Relaxed structures: Nb2AlC

In Nb2AlC, one Nb atom in 16 was replaced by Ca, Pd or Pt. All runs used one cell of 32 atoms, in which the atoms and the lattice relaxed.

Ca substituting for Nb in Nb2AlC (P63/mmc), 1 in 16, relaxed in r2SCAN:
{"group": "P3m1", "cell": {"a": 6.25, "c": 14.054}, "sites": [["Al", "1a", 0, 0, 0.2489], ["Al", "1c", "2/3", "1/3", 0.7475], ["Al", "3d", 0.0058, 0.5029, 0.2488], ["Al", "3d", 0.1776, 0.3551, 0.7561], ["C", "1b", "1/3", "2/3", 0.0015], ["C", "1b", "1/3", "2/3", 0.4977], ["C", "3d", 0.3326, 0.1663, 0.0016], ["C", "3d", 0.3427, 0.1713, 0.4954], ["Ca", "1a", 0, 0, 0.6026], ["Nb", "1a", 0, 0, 0.9108], ["Nb", "1c", "2/3", "1/3", 0.0917], ["Nb", "1c", "2/3", "1/3", 0.4031], ["Nb", "3d", 0.166, 0.332, 0.4095], ["Nb", "3d", 0.1664, 0.3328, 0.0898], ["Nb", "3d", 0.501, 0.002, 0.9146], ["Nb", "3d", 0.5026, 0.0053, 0.5828]]}

Ca substituting for Nb in Nb2AlC (P63/mmc), 1 in 16, relaxed in PBEsol:
{"group": "P3m1", "cell": {"a": 6.218, "c": 13.961}, "sites": [["Al", "1a", 0, 0, 0.2488], ["Al", "1c", "2/3", "1/3", 0.7477], ["Al", "3d", 0.0045, 0.5023, 0.2487], ["Al", "3d", 0.1767, 0.3534, 0.756], ["C", "1b", "1/3", "2/3", 0.0016], ["C", "1b", "1/3", "2/3", 0.4976], ["C", "3d", 0.3325, 0.1663, 0.0016], ["C", "3d", 0.3415, 0.1708, 0.4957], ["Ca", "1a", 0, 0, 0.6021], ["Nb", "1a", 0, 0, 0.9117], ["Nb", "1c", "2/3", "1/3", 0.0908], ["Nb", "1c", "2/3", "1/3", 0.4041], ["Nb", "3d", 0.1661, 0.3322, 0.4097], ["Nb", "3d", 0.1664, 0.3328, 0.0894], ["Nb", "3d", 0.5009, 0.0017, 0.9149], ["Nb", "3d", 0.5023, 0.0046, 0.5827]]}

Ca substituting for Nb in Nb2AlC (P63/mmc), 1 in 16, relaxed in r2SCAN+SOC:
{"group": "P3m1", "cell": {"a": 6.251, "c": 14.054}, "sites": [["Al", "1a", 0, 0, 0.2489], ["Al", "1c", "2/3", "1/3", 0.7475], ["Al", "3d", 0.0057, 0.5028, 0.2488], ["Al", "3d", 0.1776, 0.3551, 0.7561], ["C", "1b", "1/3", "2/3", 0.0015], ["C", "1b", "1/3", "2/3", 0.4977], ["C", "3d", 0.3326, 0.1663, 0.0016], ["C", "3d", 0.3426, 0.1713, 0.4955], ["Ca", "1a", 0, 0, 0.6026], ["Nb", "1a", 0, 0, 0.9108], ["Nb", "1c", "2/3", "1/3", 0.0917], ["Nb", "1c", "2/3", "1/3", 0.4032], ["Nb", "3d", 0.166, 0.332, 0.4095], ["Nb", "3d", 0.1664, 0.3328, 0.0898], ["Nb", "3d", 0.501, 0.002, 0.9146], ["Nb", "3d", 0.5026, 0.0053, 0.5828]]}

Ca substituting for Nb in Nb2AlC (P63/mmc), 1 in 16, relaxed in HSE06:
{"group": "P3m1", "cell": {"a": 6.223, "c": 13.996}, "sites": [["Al", "1a", 0, 0, 0.2487], ["Al", "1c", "2/3", "1/3", 0.7475], ["Al", "3d", 0.0047, 0.5024, 0.2486], ["Al", "3d", 0.1764, 0.3529, 0.7564], ["C", "1b", "1/3", "2/3", 0.0015], ["C", "1b", "1/3", "2/3", 0.4977], ["C", "3d", 0.3327, 0.1663, 0.0017], ["C", "3d", 0.3425, 0.1713, 0.4955], ["Ca", "1a", 0, 0, 0.6025], ["Nb", "1a", 0, 0, 0.9116], ["Nb", "1c", "2/3", "1/3", 0.091], ["Nb", "1c", "2/3", "1/3", 0.4035], ["Nb", "3d", 0.1661, 0.3321, 0.4098], ["Nb", "3d", 0.1664, 0.3327, 0.0893], ["Nb", "3d", 0.501, 0.002, 0.9151], ["Nb", "3d", 0.5028, 0.0055, 0.5822]]}

Pd substituting for Nb in Nb2AlC (P63/mmc), 1 in 16, relaxed in r2SCAN:
{"group": "P3m1", "cell": {"a": 6.219, "c": 13.881}, "sites": [["Al", "1a", 0, 0, 0.25], ["Al", "1c", "2/3", "1/3", 0.748], ["Al", "3d", 0.0073, 0.5037, 0.25], ["Al", "3d", 0.1609, 0.3219, 0.749], ["C", "1b", "1/3", "2/3", 0.5011], ["C", "1b", "1/3", "2/3", 0.999], ["C", "3d", 0.3355, 0.1677, 0.9994], ["C", "3d", 0.3455, 0.1728, 0.498], ["Nb", "1a", 0, 0, 0.9121], ["Nb", "1c", "2/3", "1/3", 0.0901], ["Nb", "1c", "2/3", "1/3", 0.4059], ["Nb", "3d", 0.1652, 0.3303, 0.4134], ["Nb", "3d", 0.1668, 0.3336, 0.0886], ["Nb", "3d", 0.5001, 0.0001, 0.9091], ["Nb", "3d", 0.5008, 0.0017, 0.5877], ["Pd", "1a", 0, 0, 0.6085]]}

Pd substituting for Nb in Nb2AlC (P63/mmc), 1 in 16, relaxed in PBEsol:
{"group": "P3m1", "cell": {"a": 6.185, "c": 13.781}, "sites": [["Al", "1a", 0, 0, 0.2501], ["Al", "1c", "2/3", "1/3", 0.7483], ["Al", "3d", 0.006, 0.503, 0.2501], ["Al", "3d", 0.1609, 0.3219, 0.7489], ["C", "1b", "1/3", "2/3", 0.5012], ["C", "1b", "1/3", "2/3", 0.9989], ["C", "3d", 0.3355, 0.1677, 0.9994], ["C", "3d", 0.3444, 0.1722, 0.4987], ["Nb", "1a", 0, 0, 0.9124], ["Nb", "1c", "2/3", "1/3", 0.0895], ["Nb", "1c", "2/3", "1/3", 0.407], ["Nb", "3d", 0.1654, 0.3309, 0.4137], ["Nb", "3d", 0.1668, 0.3336, 0.0882], ["Nb", "3d", 0.5001, 0.0001, 0.9092], ["Nb", "3d", 0.5005, 0.0009, 0.5881], ["Pd", "1a", 0, 0, 0.6036]]}

Pd substituting for Nb in Nb2AlC (P63/mmc), 1 in 16, relaxed in r2SCAN+SOC:
{"group": "P3m1", "cell": {"a": 6.217, "c": 13.885}, "sites": [["Al", "1a", 0, 0, 0.2501], ["Al", "1c", "2/3", "1/3", 0.7481], ["Al", "3d", 0.0071, 0.5035, 0.25], ["Al", "3d", 0.1609, 0.3217, 0.7489], ["C", "1b", "1/3", "2/3", 0.5012], ["C", "1b", "1/3", "2/3", 0.999], ["C", "3d", 0.3355, 0.1677, 0.9994], ["C", "3d", 0.3454, 0.1727, 0.498], ["Nb", "1a", 0, 0, 0.9121], ["Nb", "1c", "2/3", "1/3", 0.09], ["Nb", "1c", "2/3", "1/3", 0.406], ["Nb", "3d", 0.1652, 0.3304, 0.4134], ["Nb", "3d", 0.1668, 0.3335, 0.0886], ["Nb", "3d", 0.5, 0.0001, 0.909], ["Nb", "3d", 0.5008, 0.0017, 0.5877], ["Pd", "1a", 0, 0, 0.6084]]}

Pd substituting for Nb in Nb2AlC (P63/mmc), 1 in 16, relaxed in HSE06:
{"group": "P3m1", "cell": {"a": 6.206, "c": 13.761}, "sites": [["Al", "1a", 0, 0, 0.2503], ["Al", "1c", "2/3", "1/3", 0.748], ["Al", "3d", 0.0076, 0.5038, 0.2501], ["Al", "3d", 0.1595, 0.3189, 0.7488], ["C", "1b", "1/3", "2/3", 0.5021], ["C", "1b", "1/3", "2/3", 0.9989], ["C", "3d", 0.3357, 0.1678, 0.9993], ["C", "3d", 0.348, 0.174, 0.4978], ["Nb", "1a", 0, 0, 0.9123], ["Nb", "1c", "2/3", "1/3", 0.0895], ["Nb", "1c", "2/3", "1/3", 0.4066], ["Nb", "3d", 0.1652, 0.3303, 0.4147], ["Nb", "3d", 0.1667, 0.3334, 0.0879], ["Nb", "3d", 0.5001, 0.0002, 0.9094], ["Nb", "3d", 0.5006, 0.0011, 0.5881], ["Pd", "1a", 0, 0, 0.604]]}

Pt substituting for Nb in Nb2AlC (P63/mmc), 1 in 16, relaxed in r2SCAN:
{"group": "P3m1", "cell": {"a": 6.211, "c": 13.904}, "sites": [["Al", "1a", 0, 0, 0.2498], ["Al", "1c", "2/3", "1/3", 0.7483], ["Al", "3d", 0.007, 0.5035, 0.2498], ["Al", "3d", 0.1629, 0.3258, 0.7491], ["C", "1b", "1/3", "2/3", 0.5006], ["C", "1b", "1/3", "2/3", 0.9989], ["C", "3d", 0.3356, 0.1678, 0.9994], ["C", "3d", 0.345, 0.1725, 0.4975], ["Nb", "1a", 0, 0, 0.9127], ["Nb", "1c", "2/3", "1/3", 0.0898], ["Nb", "1c", "2/3", "1/3", 0.4058], ["Nb", "3d", 0.1653, 0.3305, 0.4129], ["Nb", "3d", 0.1668, 0.3336, 0.0885], ["Nb", "3d", 0.5001, 0.0003, 0.9088], ["Nb", "3d", 0.5006, 0.0013, 0.5872], ["Pt", "1a", 0, 0, 0.6146]]}

Pt substituting for Nb in Nb2AlC (P63/mmc), 1 in 16, relaxed in PBEsol:
{"group": "P3m1", "cell": {"a": 6.183, "c": 13.781}, "sites": [["Al", "1a", 0, 0, 0.2499], ["Al", "1c", "2/3", "1/3", 0.7485], ["Al", "3d", 0.0057, 0.5029, 0.25], ["Al", "3d", 0.1616, 0.3232, 0.7489], ["C", "1b", "1/3", "2/3", 0.5009], ["C", "1b", "1/3", "2/3", 0.9987], ["C", "3d", 0.3357, 0.1678, 0.9993], ["C", "3d", 0.3441, 0.1721, 0.4985], ["Nb", "1a", 0, 0, 0.9128], ["Nb", "1c", "2/3", "1/3", 0.0892], ["Nb", "1c", "2/3", "1/3", 0.4072], ["Nb", "3d", 0.1655, 0.3311, 0.4135], ["Nb", "3d", 0.1668, 0.3337, 0.0881], ["Nb", "3d", 0.5001, 0.0003, 0.9088], ["Nb", "3d", 0.5002, 0.0003, 0.5881], ["Pt", "1a", 0, 0, 0.6072]]}

Pt substituting for Nb in Nb2AlC (P63/mmc), 1 in 16, relaxed in r2SCAN+SOC:
{"group": "P3m1", "cell": {"a": 6.21, "c": 13.904}, "sites": [["Al", "1a", 0, 0, 0.2498], ["Al", "1c", "2/3", "1/3", 0.7484], ["Al", "3d", 0.0067, 0.5034, 0.2498], ["Al", "3d", 0.1627, 0.3253, 0.7491], ["C", "1b", "1/3", "2/3", 0.5006], ["C", "1b", "1/3", "2/3", 0.9989], ["C", "3d", 0.3355, 0.1678, 0.9993], ["C", "3d", 0.3446, 0.1723, 0.4977], ["Nb", "1a", 0, 0, 0.9126], ["Nb", "1c", "2/3", "1/3", 0.0897], ["Nb", "1c", "2/3", "1/3", 0.406], ["Nb", "3d", 0.1653, 0.3306, 0.4129], ["Nb", "3d", 0.1668, 0.3336, 0.0885], ["Nb", "3d", 0.5001, 0.0003, 0.9088], ["Nb", "3d", 0.5006, 0.0012, 0.5873], ["Pt", "1a", 0, 0, 0.6135]]}

Pt substituting for Nb in Nb2AlC (P63/mmc), 1 in 16, relaxed in HSE06:
{"group": "P3m1", "cell": {"a": 6.204, "c": 13.748}, "sites": [["Al", "1a", 0, 0, 0.2504], ["Al", "1c", "2/3", "1/3", 0.7483], ["Al", "3d", 0.0073, 0.5037, 0.2502], ["Al", "3d", 0.1587, 0.3175, 0.7487], ["C", "1b", "1/3", "2/3", 0.5021], ["C", "1b", "1/3", "2/3", 0.9986], ["C", "3d", 0.3361, 0.1681, 0.9991], ["C", "3d", 0.3484, 0.1742, 0.4977], ["Nb", "1a", 0, 0, 0.9128], ["Nb", "1c", "2/3", "1/3", 0.0892], ["Nb", "1c", "2/3", "1/3", 0.407], ["Nb", "3d", 0.1654, 0.3307, 0.4147], ["Nb", "3d", 0.1668, 0.3335, 0.0878], ["Nb", "3d", 0.5001, 0.0002, 0.9088], ["Nb", "3d", 0.5002, 0.0004, 0.5886], ["Pt", "1a", 0, 0, 0.6049]]}
